Relaxed structures: Ni2Ag2Sn3

In Ni2Ag2Sn3, every Ni atom was replaced by Co, Pd or Au. Each began in the structure of Ni2Ag2Sn3, and the atoms and the lattice relaxed within its symmetry.

Au2Ag2Sn3 (Amm2), held on the lattice of Ni2Ag2Sn3, relaxed in PBEsol:
{"group": "Amm2", "cell": {"a": 3.922, "b": 3.959, "c": 16.737}, "sites": [["Ag", "2a", 0, 0, 0.1441], ["Ag", "2b", 0.5, 0, 0.2562], ["Au", "2a", 0, 0, 0.3833], ["Au", "2b", 0.5, 0, 0.8792], ["Sn", "2a", 0, 0, 0.7554], ["Sn", "2a", 0, 0, 0.9918], ["Sn", "2b", 0.5, 0, 0.59]]}
